Relaxed structures from a DFT study of As on O's site in TiO2 (I41/amd)

They can include metastable forms and reference structures, such as a clean host or a free molecule. Learned potentials proposed many of the starting structures, and made any amorphous part.

A periodic cell (AsO95Ti48, charge -1), relaxed in r2SCAN:
144
Lattice="0 -7.5551 9.58 0 7.5551 9.58 -11.3326 -7.5551 0" pbc="T T T"
O -3.931 -2.869 0.766
Ti -7.53 -4.727 1.193
O -5.681 -4.776 1.606
O -1.984 -1.363 1.688
O -11.319 -8.633 3.238
O -7.551 -4.726 3.192
O -3.794 -4.716 3.17
O -3.805 -0.849 3.233
Ti -9.44 -8.501 3.625
Ti -9.437 -4.712 3.624
Ti -5.672 -4.723 3.6
Ti -1.91 -0.984 3.593
O -9.475 -6.608 3.988
O -5.655 -6.611 4.005
O -1.956 -2.858 4.029
O -5.667 -2.829 3.99
O -1.839 0.94 3.998
O -9.402 -8.498 5.584
O -9.4 -4.721 5.584
O -5.662 -4.722 5.577
O -1.878 -4.735 5.571
O -1.891 -0.96 5.591
O -5.653 -0.947 5.588
O -1.893 2.84 5.587
Ti -9.418 -10.402 5.985
Ti -9.407 -6.608 5.992
Ti -5.629 -6.616 5.987
Ti -9.418 -2.815 5.985
Ti -5.652 -2.831 5.978
Ti -1.887 -2.847 5.989
Ti -5.679 0.943 5.995
Ti -1.887 0.937 5.956
O -11.32 -10.385 6.368
O -11.313 -6.613 6.355
O -7.527 -6.614 6.391
O -3.783 -6.614 6.393
O -11.32 -2.844 6.368
O -7.535 -2.818 6.387
O -3.773 -2.847 6.395
O -3.775 0.939 6.367
O -1.905 -6.611 7.908
O -1.882 0.944 7.945
O -9.412 -10.344 7.956
O -9.414 -6.609 7.953
O -5.647 -6.61 7.988
O -9.412 -2.877 7.956
O -1.881 -2.862 7.978
O -5.658 -2.842 7.965
O -5.657 0.947 7.974
O -1.881 4.755 7.977
Ti -11.322 -10.393 8.345
Ti -11.329 -6.611 8.311
Ti -11.322 -2.829 8.345
Ti -7.543 -10.385 8.38
Ti -7.535 -6.613 8.38
Ti -3.763 -6.607 8.403
Ti -0.012 -6.61 8.442
Ti -7.544 -2.842 8.382
Ti -3.779 -2.83 8.384
Ti -7.569 0.942 8.376
Ti -3.765 0.946 8.35
O -11.291 -8.466 8.738
O -11.291 -4.756 8.738
O -11.182 -12.232 8.795
O -7.532 -8.497 8.792
O -3.751 -8.493 8.82
O -7.53 -4.727 8.791
O -3.749 -4.724 8.818
O -11.178 -0.991 8.799
O -7.538 -0.951 8.789
O -3.731 -0.941 8.76
O -3.731 2.833 8.761
O -3.933 -2.794 10.345
O -0.064 -2.711 10.306
O -3.813 0.945 10.34
O -0.046 0.942 10.337
O -0.072 4.593 10.307
O -7.55 -10.388 10.371
O -7.555 -6.613 10.37
O -3.685 -6.61 10.421
O -7.549 -2.836 10.371
O -7.601 0.942 10.368
As -0.858 -6.61 10.669
Ti -11.247 -12.053 10.84
Ti -7.558 -8.5 10.781
Ti -3.772 -8.538 10.809
Ti -7.557 -4.727 10.781
Ti -3.771 -4.676 10.804
Ti -11.243 -1.181 10.84
Ti -7.529 -0.944 10.773
Ti -3.787 -0.929 10.76
Ti -0.013 -0.891 10.756
Ti -3.785 2.825 10.759
Ti -0.013 2.774 10.756
O -9.423 -12.243 11.197
O -9.455 -8.481 11.178
O -5.678 -8.499 11.203
O -9.455 -4.742 11.178
O -5.679 -4.724 11.201
O -9.421 -0.986 11.197
O -5.682 -0.896 11.187
O -1.915 -0.933 11.17
O -1.915 2.812 11.174
O -1.985 -4.303 11.265
O -3.794 -0.947 12.749
O -11.319 -12.14 12.818
O -7.576 -8.497 12.762
O -3.804 -4.819 12.809
O -7.576 -4.723 12.761
O -0.019 -0.963 12.752
O -7.55 -0.936 12.773
O -0.019 2.85 12.752
Ti -9.46 -8.488 13.167
Ti -5.686 -8.487 13.178
Ti -9.46 -4.727 13.167
Ti -5.683 -4.736 13.174
Ti -1.909 -4.696 13.171
Ti -5.673 -0.945 13.18
Ti -1.908 -0.941 13.163
Ti -1.909 2.818 13.165
O -1.919 0.943 13.54
O -9.405 -10.373 13.584
O -9.467 -6.609 13.569
O -5.755 -6.611 13.594
O -9.407 -2.845 13.584
O -5.665 -2.84 13.569
O -1.96 -2.817 13.606
O -1.878 -0.939 15.148
O -9.439 -8.495 15.162
O -9.44 -4.725 15.161
O -5.652 -4.723 15.168
O -5.662 -0.951 15.157
Ti -9.466 -6.609 15.584
Ti -5.652 -2.843 15.559
Ti -1.887 -2.831 15.567
Ti -1.861 0.94 15.568
O -11.326 -6.613 15.931
O -7.549 -6.615 15.975
O -7.535 -2.854 15.966
O -3.772 -2.826 15.976
O -9.424 -6.606 17.547
O -5.657 -2.822 17.545
Ti -3.777 -2.829 17.966
O -7.537 -4.718 18.37

A periodic cell (AsO95Ti48, charge +1), relaxed in r2SCAN:
144
Lattice="0 -7.5551 9.58 0 7.5551 9.58 -11.3326 -7.5551 0" pbc="T T T"
O -3.708 -2.796 0.809
Ti -7.557 -4.731 1.196
O -1.829 -0.692 1.548
O -5.676 -4.69 1.588
O -3.745 -0.95 3.15
O -11.311 -8.587 3.179
O -7.552 -4.727 3.19
O -3.788 -4.697 3.17
Ti -9.415 -8.51 3.638
Ti -9.409 -4.739 3.644
Ti -5.661 -4.714 3.585
Ti -5.67 -0.943 3.605
Ti -1.869 -0.944 3.659
O -9.449 -6.625 4.013
O -5.666 -6.606 3.984
O -5.658 -2.825 3.987
O -1.892 -2.825 3.977
O -1.871 0.964 3.998
O -1.895 -4.712 5.544
O -9.452 -8.517 5.595
O -9.415 -4.729 5.604
O -5.706 -4.71 5.562
O -5.646 -0.946 5.571
O -1.872 -0.944 5.578
O -1.933 2.857 5.626
Ti -9.444 -10.413 5.996
Ti -9.44 -6.619 6.003
Ti -5.686 -6.602 5.964
Ti -1.885 -2.853 5.987
Ti -9.428 -2.828 5.985
Ti -5.664 -2.834 5.977
Ti -1.901 0.981 5.986
O -3.824 -6.548 6.344
O -7.564 -6.622 6.395
O 0.001 -2.89 6.408
O -7.546 -2.796 6.384
O -3.769 -2.83 6.383
O -3.782 0.941 6.382
O -0.003 0.941 6.375
O -0.004 4.711 6.376
O -1.948 -6.723 7.806
O -9.458 -10.469 7.985
O -9.443 -6.64 7.975
O -5.671 -6.602 7.964
O -9.426 -2.896 7.958
O -5.662 -2.854 7.96
O -1.878 -2.888 7.975
O -5.667 0.949 7.969
O -1.895 0.957 7.962
O -1.887 4.782 7.985
Ti -3.791 -6.572 8.349
Ti -0.006 0.889 8.336
Ti 0.001 4.656 8.329
Ti -7.558 -10.397 8.392
Ti -7.551 -6.616 8.386
Ti -0.003 -2.936 8.396
Ti -7.553 -2.838 8.375
Ti -3.785 -2.82 8.37
Ti -7.563 0.946 8.37
Ti -3.785 0.961 8.373
O -7.572 -8.507 8.794
O -3.811 -8.461 8.803
O -11.309 -4.766 8.752
O -7.548 -4.728 8.786
O -3.713 -4.713 8.804
O -11.135 -1.01 8.776
O -0.013 -0.988 8.754
O -7.552 -0.944 8.777
O -3.738 -0.929 8.759
O -3.775 2.863 8.783
O -0.034 -4.868 9.011
O -3.931 -2.789 10.33
O -0.023 0.923 10.337
O -0.137 4.626 10.331
O -7.611 -10.393 10.382
O -11.259 -10.325 10.357
O -7.547 -6.61 10.371
O -3.833 -6.559 10.398
O -7.564 -2.825 10.361
O -7.552 0.948 10.362
O -3.803 0.959 10.353
As -1.111 -6.661 10.466
Ti -7.603 -8.499 10.775
Ti -3.883 -8.461 10.768
Ti -7.562 -4.719 10.768
Ti -3.805 -4.645 10.809
Ti -11.146 -1.167 10.796
Ti -7.491 -0.938 10.759
Ti -3.771 -0.921 10.754
Ti -0.015 -0.904 10.765
Ti -0.012 2.773 10.759
Ti -3.784 2.853 10.761
Ti -11.318 -12.045 10.994
O -9.465 -12.338 11.228
O -9.457 -8.456 11.186
O -5.689 -8.504 11.173
O -9.459 -4.714 11.163
O -5.689 -4.666 11.203
O -1.899 -0.978 11.156
O -9.389 -0.893 11.182
O -5.664 -0.902 11.184
O -1.903 2.781 11.166
O -1.986 -4.263 11.321
O -3.782 -0.949 12.744
O -0.009 2.832 12.743
O -7.557 -8.511 12.765
O -3.827 -4.803 12.808
O -7.581 -4.738 12.759
O -7.545 -0.966 12.769
O -0.013 -0.968 12.751
O -0.015 -4.671 12.88
Ti -1.9 2.832 13.141
Ti -9.451 -8.503 13.179
Ti -9.46 -4.727 13.161
Ti -5.709 -4.721 13.189
Ti -1.967 -4.674 13.218
Ti -5.659 -0.947 13.182
Ti -1.902 -0.943 13.159
O -1.914 0.948 13.507
O -9.426 -10.392 13.58
O -9.457 -6.615 13.561
O -5.695 -6.618 13.579
O -9.432 -2.844 13.583
O -5.663 -2.835 13.59
O -1.943 -2.807 13.627
O -9.428 -4.729 15.146
O -1.904 -0.925 15.136
O -9.456 -8.501 15.157
O -5.683 -4.718 15.173
O -5.674 -0.941 15.158
Ti -9.433 -6.606 15.549
Ti -1.927 0.959 15.508
Ti -5.668 -6.609 15.564
Ti -5.675 -2.827 15.578
Ti -1.909 -2.795 15.583
O -0.006 0.953 15.904
O -7.55 -6.629 15.963
O -7.562 -2.826 15.989
O -3.79 -2.805 15.993
O -9.44 -6.581 17.529
O -5.671 -2.823 17.575
Ti -0.009 0.812 17.85
Ti -3.78 -2.801 17.975
O -7.541 -4.725 18.374

A periodic cell (AsO95Ti48, charge +3), relaxed in r2SCAN:
144
Lattice="0 -7.5551 9.58 0 7.5551 9.58 -11.3326 -7.5551 0" pbc="T T T"
O -3.693 -2.808 0.79
Ti -7.486 -4.729 1.178
O -5.648 -4.681 1.584
O -1.873 -0.609 1.573
O -3.76 -0.976 3.142
O -7.544 -4.709 3.18
O -3.775 -4.695 3.163
O 0.001 -1.004 3.204
Ti -5.65 -4.708 3.593
Ti -5.681 -0.945 3.615
Ti -9.391 -8.495 3.653
Ti -9.394 -4.723 3.656
Ti -1.906 -0.943 3.687
O -9.458 -6.609 4.012
O -5.663 -6.608 3.964
O -5.66 -2.824 3.999
O -1.883 -2.822 3.974
O -1.876 0.951 4.02
O -1.903 -4.719 5.527
O -9.444 -8.505 5.597
O -9.445 -4.713 5.597
O -5.702 -4.712 5.561
O -5.666 -0.942 5.573
O -1.905 -0.949 5.593
O -1.905 2.85 5.595
Ti -5.713 -6.606 5.936
Ti -9.436 -10.407 5.994
Ti -9.45 -6.609 5.999
Ti -1.901 -2.872 5.981
Ti -9.435 -2.808 5.988
Ti -5.676 -2.837 5.988
Ti -1.906 0.952 6.015
O -3.84 -6.596 6.305
O -7.581 -6.609 6.383
O -0.006 -2.856 6.399
O -7.56 -2.821 6.398
O -3.779 -2.84 6.389
O -3.778 0.948 6.392
O -0.012 0.947 6.387
O -0.005 4.748 6.399
O -1.95 -6.651 7.74
O -5.685 -6.612 7.938
O -9.458 -10.445 7.982
O -9.454 -6.615 7.976
O -5.665 -2.852 7.979
O -1.883 -2.897 7.964
O -9.458 -2.779 7.982
O -5.665 0.945 7.964
O -1.896 0.946 7.979
O -1.883 4.792 7.965
Ti -3.816 -6.61 8.301
Ti -0.002 0.94 8.345
Ti -7.555 -10.396 8.382
Ti -7.56 -6.613 8.378
Ti -7.555 -2.83 8.382
Ti -3.778 -2.845 8.367
Ti -0.008 -2.841 8.355
Ti -7.556 0.942 8.368
Ti -3.796 0.947 8.386
Ti -0.003 4.722 8.356
O -7.577 -8.505 8.78
O -3.79 -8.48 8.778
O -7.582 -4.721 8.778
O -3.771 -4.744 8.774
O -3.775 -0.957 8.775
O -0.005 -0.968 8.762
O -7.541 -0.94 8.78
O -3.773 2.848 8.777
O -0.001 2.853 8.762
O -11.329 -12.38 8.922
O -11.318 -0.844 8.928
O -11.318 -6.614 10.338
O -7.596 -10.398 10.367
O -7.559 -6.612 10.361
O -3.915 -6.609 10.363
As -1.376 -6.608 10.369
O -3.7 -2.856 10.367
O -7.585 -2.826 10.364
O -0.042 -2.796 10.384
O -7.499 0.943 10.358
O -3.796 0.946 10.361
O -0.055 4.679 10.385
Ti -7.61 -8.504 10.757
Ti -3.931 -8.509 10.759
Ti -7.612 -4.722 10.756
Ti -3.931 -4.706 10.759
Ti -7.482 -0.939 10.757
Ti -3.763 -0.943 10.751
Ti -0.007 -0.898 10.774
Ti -3.765 2.839 10.753
Ti -0.01 2.777 10.775
Ti -11.157 -12.082 10.882
Ti -11.157 -1.147 10.877
O -1.885 -0.923 11.145
O -1.886 2.807 11.149
O -9.404 -12.384 11.187
O -9.457 -8.504 11.172
O -5.709 -8.539 11.171
O -1.873 -5.052 11.156
O -9.457 -4.71 11.171
O -5.709 -4.686 11.17
O -5.647 -0.986 11.166
O -9.402 -0.859 11.186
O -11.33 -8.504 12.742
O -11.331 -4.715 12.744
O -3.76 -4.682 12.721
O -3.773 -0.962 12.741
O -11.33 -12.204 12.785
O -7.556 -8.488 12.759
O -7.557 -4.73 12.758
O -7.541 -0.948 12.761
Ti -1.891 -0.941 13.128
Ti -1.894 2.842 13.129
Ti -9.44 -8.497 13.173
Ti -9.442 -4.714 13.172
Ti -5.685 -4.713 13.194
Ti -5.645 -0.953 13.175
Ti -1.91 -4.707 13.266
O -1.898 0.949 13.47
O -9.425 -10.385 13.58
O -9.442 -6.607 13.556
O -5.626 -6.607 13.565
O -9.428 -2.831 13.58
O -5.662 -2.837 13.579
O -1.886 -2.833 13.556
O -9.444 -8.493 15.148
O -9.436 -4.72 15.147
O -5.692 -0.948 15.142
O -1.902 -0.939 15.103
O -5.665 -4.718 15.153
Ti -9.404 -6.605 15.531
Ti -1.964 0.95 15.455
Ti -5.657 -6.607 15.56
Ti -5.674 -2.824 15.57
Ti -1.9 -2.781 15.566
O 0.001 0.958 15.893
O -7.542 -6.609 15.954
O -7.56 -2.837 15.978
O -3.778 -2.818 15.971
O -9.447 -6.614 17.519
O -5.666 -2.823 17.56
Ti -0.016 0.943 17.771
Ti -3.777 -2.818 17.95
O -7.543 -4.729 18.361

A periodic cell (AsO95Ti48, atomic moments summing to 0.8 μB), relaxed in r2SCAN:
144
Lattice="0 -7.5551 9.58 0 7.5551 9.58 -11.3326 -7.5551 0" pbc="T T T"
O -3.926 -2.867 0.774
Ti -7.559 -4.731 1.191
O -5.681 -4.773 1.597
O -1.95 -1.418 1.695
O -11.331 -8.572 3.235
O -7.56 -4.702 3.179
O -3.786 -4.727 3.166
O -3.78 -0.866 3.219
Ti -9.445 -8.496 3.606
Ti -9.444 -4.719 3.606
Ti -5.673 -4.722 3.58
Ti -1.895 -0.987 3.627
O -9.454 -6.609 3.993
O -5.678 -6.612 3.991
O -1.933 -2.858 4.037
O -5.646 -2.829 3.979
O -1.862 0.942 4.018
O -9.426 -8.5 5.578
O -9.427 -4.718 5.578
O -5.671 -4.722 5.567
O -1.88 -4.738 5.567
O -1.895 -0.966 5.603
O -5.647 -0.949 5.579
O -1.895 2.849 5.605
Ti -9.427 -10.393 5.976
Ti -9.436 -6.607 5.98
Ti -5.684 -6.611 5.971
Ti -1.887 -2.861 6.002
Ti -9.426 -2.822 5.977
Ti -5.664 -2.834 5.971
Ti -5.668 0.941 5.988
Ti -1.888 0.938 5.97
O -11.326 -10.399 6.383
O -11.326 -6.61 6.362
O -7.55 -6.612 6.382
O -3.786 -6.609 6.38
O -3.775 -2.861 6.404
O -11.326 -2.823 6.384
O -7.542 -2.821 6.379
O -3.775 0.94 6.375
O -1.899 -6.618 7.887
O -9.419 -10.349 7.953
O -9.43 -6.611 7.956
O -5.665 -6.616 7.971
O -9.418 -2.877 7.954
O -1.886 -2.908 7.998
O -5.665 -2.843 7.961
O -5.658 0.939 7.972
O -1.889 0.94 7.956
O -1.887 4.789 8
Ti -3.761 -6.611 8.305
Ti 0 0.942 8.329
Ti -11.312 -10.4 8.355
Ti -7.548 -10.389 8.378
Ti -7.55 -6.616 8.38
Ti -11.312 -2.824 8.355
Ti -7.548 -2.843 8.379
Ti -3.789 -2.841 8.376
Ti -7.556 0.939 8.381
Ti -3.768 0.943 8.353
O -11.32 -8.482 8.746
O -11.32 -4.743 8.745
O -11.176 -12.26 8.811
O -7.531 -8.503 8.787
O -7.529 -4.727 8.788
O -11.175 -0.965 8.813
O -7.556 -0.956 8.786
O -3.749 -0.956 8.763
O -3.749 2.837 8.762
O -3.809 -8.459 8.85
O -3.808 -4.77 8.854
O -11.312 -10.291 10.326
O -11.31 -2.935 10.327
O -3.783 0.941 10.342
O -0.035 0.941 10.339
O -7.548 -10.39 10.375
O -7.571 -6.616 10.359
O -7.549 -2.841 10.377
O -3.928 -2.806 10.354
O -7.563 0.94 10.358
O -3.092 -6.615 10.454
As -1.137 -6.612 10.597
Ti -11.316 -12.084 10.832
Ti -3.744 -8.597 10.811
Ti -7.542 -8.498 10.774
Ti -11.329 -4.772 10.757
Ti -7.54 -4.735 10.775
Ti -3.744 -4.627 10.816
Ti -11.312 -1.142 10.829
Ti -7.558 -0.947 10.771
Ti -3.788 -0.926 10.764
Ti -0.002 -0.899 10.76
Ti -3.788 2.811 10.766
O -9.46 -12.346 11.185
O -9.44 -8.468 11.175
O -5.64 -8.396 11.179
O -9.438 -4.762 11.175
O -5.641 -4.836 11.183
O -1.904 -0.967 11.167
O -9.458 -0.881 11.186
O -5.68 -0.902 11.177
O -1.903 2.845 11.163
O -1.953 -4.255 11.278
O -3.786 -0.942 12.746
O -0.005 2.836 12.748
O -7.55 -8.524 12.752
O -3.781 -4.804 12.804
O -7.551 -4.697 12.752
O 0.001 -4.646 12.816
O -7.56 -0.965 12.76
O -0.007 -0.946 12.751
Ti -1.893 2.824 13.15
Ti -9.443 -8.494 13.157
Ti -5.667 -8.486 13.171
Ti -9.442 -4.724 13.158
Ti -5.666 -4.74 13.175
Ti -1.893 -4.695 13.215
Ti -1.899 -0.95 13.153
Ti -5.674 -0.948 13.162
O -1.903 0.942 13.531
O -9.431 -10.379 13.569
O -9.429 -6.61 13.562
O -5.729 -6.613 13.592
O -9.432 -2.838 13.569
O -5.646 -2.841 13.561
O -1.93 -2.812 13.62
O -9.435 -4.722 15.149
O -5.667 -0.947 15.148
O -1.883 -0.933 15.148
O -9.435 -8.496 15.151
O -5.646 -4.722 15.161
Ti -1.853 0.943 15.532
Ti -9.427 -6.608 15.563
Ti -5.664 -2.836 15.551
Ti -1.887 -2.81 15.584
O -11.316 -6.612 15.931
O -7.541 -6.613 15.966
O -7.542 -2.848 15.959
O -3.776 -2.811 15.985
O -9.417 -6.614 17.537
O -5.666 -2.83 17.541
Ti -11.331 -6.61 17.94
Ti -3.79 -2.83 17.956
O -7.555 -4.72 18.365

A periodic cell (AsO95Ti48, charge +2, atomic moments summing to 0.8 μB), relaxed in r2SCAN:
144
Lattice="0 -7.5551 9.58 0 7.5551 9.58 -11.3326 -7.5551 0" pbc="T T T"
O -3.715 -2.788 0.814
Ti -7.548 -4.722 1.192
O -1.795 -0.833 1.54
O -5.658 -4.687 1.584
O -3.722 -0.941 3.146
O -11.297 -8.553 3.18
O -7.545 -4.704 3.178
O -3.77 -4.7 3.166
Ti -9.391 -8.495 3.64
Ti -9.413 -4.722 3.617
Ti -5.654 -4.699 3.576
Ti -1.847 -0.943 3.676
O -9.428 -6.612 4.002
O -5.664 -6.594 3.978
O -5.634 -2.809 3.968
O -1.875 -2.826 3.981
O -1.882 0.968 3.995
O -1.885 -4.712 5.546
O -9.448 -8.506 5.59
O -9.433 -4.715 5.583
O -5.695 -4.697 5.556
O -5.647 -0.929 5.557
O -1.869 -0.94 5.585
O -1.921 2.869 5.606
Ti -5.714 -6.591 5.943
Ti -9.44 -10.407 5.987
Ti -9.449 -6.602 5.982
Ti -1.885 -2.859 5.988
Ti -9.425 -2.819 5.971
Ti -5.675 -2.818 5.96
Ti -1.907 0.987 5.978
O -3.82 -6.55 6.341
O -7.572 -6.604 6.376
O 0 -2.863 6.409
O -7.549 -2.799 6.37
O -3.771 -2.818 6.375
O -3.784 0.958 6.375
O -0.009 0.951 6.361
O -0.003 4.728 6.379
O -1.947 -6.649 7.838
O -5.669 -2.809 7.942
O -9.457 -10.465 7.98
O -9.452 -6.622 7.96
O -5.69 -6.604 7.955
O -9.427 -2.876 7.951
O -1.886 -2.917 7.982
O -5.665 0.964 7.966
O -1.898 0.97 7.953
O -1.886 4.819 7.987
Ti -3.815 -6.545 8.267
Ti -11.322 -2.88 8.323
Ti -3.798 -2.795 8.343
Ti -0.013 0.92 8.317
Ti -7.558 -10.388 8.387
Ti -7.572 -6.606 8.375
Ti 0.001 -2.868 8.38
Ti -7.553 -2.827 8.369
Ti -7.566 0.957 8.374
Ti -3.789 0.982 8.356
O -11.325 -4.75 8.741
O -0.021 -0.981 8.743
O -7.576 -8.5 8.779
O -3.852 -8.421 8.823
O -7.54 -4.715 8.773
O -3.831 -4.709 8.803
O -11.144 -0.979 8.819
O -7.558 -0.936 8.779
O -3.738 -0.913 8.751
O -3.773 2.887 8.782
O -0.04 -4.878 9.02
O -3.913 -2.763 10.326
O -0.007 0.924 10.319
O -3.775 0.974 10.347
O -0.036 4.614 10.342
O -7.564 -10.379 10.38
O -11.221 -10.317 10.364
O -7.569 -6.604 10.35
O -3.268 -6.518 10.393
O -7.537 -2.824 10.363
O -7.519 0.957 10.359
As -1.334 -6.695 10.508
Ti -11.321 -8.451 10.775
Ti -7.579 -8.485 10.761
Ti -3.844 -8.538 10.767
Ti -11.321 -4.799 10.769
Ti -7.543 -4.719 10.757
Ti -3.782 -4.57 10.793
Ti -11.121 -1.201 10.801
Ti -7.474 -0.93 10.755
Ti -3.752 -0.896 10.753
Ti -3.773 2.836 10.766
Ti -11.32 -12.045 10.935
O -5.639 -8.37 11.143
O -9.459 -12.357 11.202
O -9.431 -8.45 11.179
O -5.648 -4.793 11.172
O -9.435 -4.737 11.163
O -1.879 -0.974 11.154
O -5.643 -0.888 11.179
O -9.375 -0.846 11.18
O -1.884 2.81 11.16
O -1.948 -4.268 11.261
O -11.32 -8.492 12.744
O -7.522 -8.512 12.745
O -11.322 -4.731 12.741
O -7.547 -4.696 12.748
O -3.761 -0.93 12.74
O -3.793 -4.748 12.784
O -0.008 -4.689 12.843
O -7.528 -0.971 12.764
Ti -1.882 2.841 13.137
Ti -9.419 -8.488 13.17
Ti -5.641 -8.473 13.179
Ti -9.43 -4.719 13.155
Ti -5.679 -4.716 13.178
Ti -1.934 -4.663 13.212
Ti -5.643 -0.939 13.174
Ti -1.883 -0.928 13.151
O -1.895 0.955 13.516
O -9.424 -10.38 13.563
O -9.414 -6.607 13.562
O -5.669 -6.6 13.577
O -9.43 -2.836 13.576
O -5.635 -2.825 13.575
O -1.905 -2.797 13.614
O -9.447 -8.492 15.148
O -9.438 -4.723 15.144
O -5.672 -0.931 15.149
O -1.902 -0.916 15.139
O -5.676 -4.706 15.161
Ti -1.898 0.961 15.509
Ti -9.425 -6.601 15.556
Ti -5.675 -6.593 15.562
Ti -5.68 -2.818 15.564
Ti -1.9 -2.783 15.576
O -0.005 0.943 15.923
O -7.551 -6.615 15.963
O -7.56 -2.819 15.977
O -3.784 -2.793 15.99
O -9.443 -6.574 17.537
O -5.671 -2.812 17.561
Ti -3.785 -2.783 17.944
Ti -0.023 0.848 17.869
O -7.544 -4.713 18.37

A periodic cell (AsO95Ti48, charge +5), relaxed in r2SCAN:
144
Lattice="0 -7.5551 9.58 0 7.5551 9.58 -11.3326 -7.5551 0" pbc="T T T"
O -3.74 -2.83 0.771
Ti -7.545 -4.734 1.151
O -5.674 -4.703 1.571
O -1.854 -0.939 1.615
As -0.001 0.943 2.898
O -3.768 -4.715 3.145
O -7.538 -4.779 3.178
O -3.798 -0.887 3.179
O -0.002 -0.971 3.251
Ti -9.312 -8.656 3.603
Ti -5.617 -4.72 3.576
Ti -9.309 -4.567 3.603
Ti -2.026 -1.101 3.603
O -9.802 -6.612 3.838
O -1.533 0.944 3.838
O -5.634 -6.611 3.967
O -1.883 -2.879 3.961
O -5.668 -2.834 3.969
O -9.365 -8.48 5.522
O -9.364 -4.744 5.52
O -1.97 -0.924 5.521
O -1.97 2.812 5.521
O -5.657 -4.719 5.55
O -1.886 -4.724 5.554
O -5.678 -0.95 5.55
Ti -5.685 -6.611 5.932
Ti -9.414 -10.43 5.996
Ti -9.419 -6.613 6.029
Ti -1.92 -2.871 5.994
Ti -9.415 -2.798 5.993
Ti -5.668 -2.834 5.956
Ti -1.916 0.945 6.029
O -7.548 -6.613 6.344
O -3.787 0.942 6.344
O -0.001 0.943 6.342
O -3.796 -6.612 6.365
O -7.556 -2.841 6.377
O -3.78 -2.829 6.377
O -0.001 -2.765 6.361
O -0.002 4.649 6.361
O -9.442 -6.613 7.917
O -5.671 -6.61 7.949
O -1.904 -6.612 7.933
O -9.459 -2.743 7.95
O -5.665 0.944 7.949
O -1.893 0.947 7.917
O -9.459 -10.48 7.952
O -1.876 -2.923 7.95
O -5.668 -2.833 7.965
O -1.877 4.814 7.951
Ti -0.001 -2.756 8.285
Ti -0.001 0.944 8.281
Ti -0.002 4.644 8.285
Ti -7.537 -10.391 8.372
Ti -7.505 -6.612 8.371
Ti -3.791 -6.61 8.368
Ti -7.538 -2.833 8.371
Ti -3.798 -2.835 8.371
Ti -7.545 0.943 8.367
Ti -3.831 0.944 8.371
O -7.587 -8.507 8.749
O -7.588 -4.717 8.749
O -3.748 -0.95 8.749
O -0.002 -0.945 8.705
O -3.749 2.84 8.749
O -0.001 2.833 8.705
O -3.798 -8.492 8.775
O -3.797 -4.729 8.774
O -7.539 -0.939 8.774
O -0.002 -4.889 8.954
O -0.001 6.776 8.955
O -7.518 -6.613 10.327
O -0.001 -2.736 10.328
O -3.817 0.944 10.327
O -0.001 0.944 10.274
O -0.003 4.623 10.329
O -7.593 -10.394 10.351
O -3.748 -6.61 10.354
O -7.595 -2.832 10.351
O -3.74 -2.836 10.351
O -7.587 0.942 10.354
Ti -7.546 -8.507 10.73
Ti -3.791 -8.49 10.731
Ti -7.548 -4.721 10.73
Ti -3.793 -4.729 10.731
Ti -7.542 -0.94 10.731
Ti -3.787 -0.948 10.73
Ti -3.789 2.838 10.73
Ti -0.002 -4.448 10.757
Ti 0.001 -0.858 10.773
Ti -0.003 2.745 10.774
Ti -0.001 6.335 10.757
O -9.449 -8.454 11.146
O -9.45 -4.771 11.147
O -1.886 -0.899 11.146
O -1.886 2.783 11.146
O -9.481 -12.284 11.194
O -5.661 -8.522 11.152
O -5.661 -4.701 11.152
O -1.854 -4.727 11.195
O -5.675 -0.968 11.152
O -9.481 -0.943 11.196
O -7.567 -8.506 12.725
O -7.567 -4.716 12.726
O -3.769 -0.951 12.725
O -0.001 -0.901 12.722
O -0.002 2.791 12.722
O -3.796 -4.776 12.759
O -0.001 -4.697 12.831
O -7.539 -0.89 12.759
Ti -9.443 -8.453 13.119
Ti -9.441 -4.768 13.119
Ti -1.894 -0.9 13.119
Ti -1.893 2.785 13.119
Ti -5.719 -8.503 13.156
Ti -5.717 -4.72 13.157
Ti -2.023 -4.567 13.183
Ti -5.618 -0.948 13.157
O -9.454 -10.344 13.541
O -5.701 -6.612 13.547
O -9.454 -2.879 13.541
O -5.668 -2.834 13.55
O -1.881 -2.789 13.54
O -9.418 -6.612 13.555
O -1.919 0.944 13.555
O -9.45 -8.5 15.133
O -9.449 -4.725 15.134
O -5.678 -4.719 15.13
O -5.657 -0.95 15.13
O -1.886 -0.944 15.134
Ti -9.365 -6.615 15.541
Ti -5.651 -6.612 15.512
Ti -5.668 -2.834 15.536
Ti -1.971 0.945 15.541
Ti -1.921 -2.794 15.576
O -7.54 -6.614 15.944
O -0.002 0.943 15.902
O -7.555 -2.83 15.957
O -3.78 -2.84 15.957
O -9.431 -6.61 17.513
O -5.668 -2.833 17.545
Ti -0.002 0.943 17.733
Ti -3.798 -2.831 17.952
O -7.538 -4.731 18.354
